Crystal record: Fe2Ag4GaSi (R-3m)

Fe2Ag4GaSi was derived from Mn2Ag4GaSn (R-3m; itself made from Ni2MnSn by substitution) by replacing Sn by Si, then replacing Mn by Fe.

GPAW relaxed the cell in PBE, with GPAW's PBE PAW data sets, plane waves to 550 eV, Gaussian smearing of 0.1 eV. That geometry also served for PBEsol (VASP). A copy was also relaxed with the machine-learned potential SevenNet-l3i5.

Computing times, on virtual CPUs of a shared server
Method | k-points | One run
PBE (GPAW) | 9×9×9 | 6.5 min on 8 CPUs
PBEsol (VASP) | 9×9×9 | not given
SevenNet-l3i5 | n/a | under 1 s on 1 CPU
One run is the wall time to compute the 8-atom cell from scratch, at fixed geometry with those k-points, plus any analysis of its bands, orbitals and charges, which differs between methods.

A machine-learned potential finds that this structure, once disturbed, distorts and gains at least 210 meV per atom. The density of states is a broadened average over interpolated bands, and can be 20% or more from the value at the Fermi level itself. The spins were started parallel, and another order may lie lower.

{"space_group": "R-3m (No. 166, hexagonal axes)", "abc_angstrom": [4.484, 4.484, 21.905], "angles": [90, 90, 120], "sites": [["Fe", "6c", 0, 0, 0.2513], ["Ga", "3a", 0, 0, 0], ["Ag", "6c", 0, 0, 0.3766], ["Ag", "6c", 0, 0, 0.1264], ["Si", "3b", 0, 0, 0.5]]}

At 0 K, SevenNet-l3i5 finds almost no stiffness against one strain. In PBE it is unstable against its elements.

Formation energy (eV/atom): PBE gives 0.341, SevenNet-l3i5 gives 0.289
Spin moment per atom (μB): PBE gives 0.76, PBEsol gives 0.77
Volume per atom (Å³): PBE gives 15.90, SevenNet-l3i5 gives 16.32
Density of states at E_F (states/eV per atom): PBE gives 0.98, PBEsol gives 1.10

It has no band gap in PBE, and the states at the Fermi level are mainly Fe d.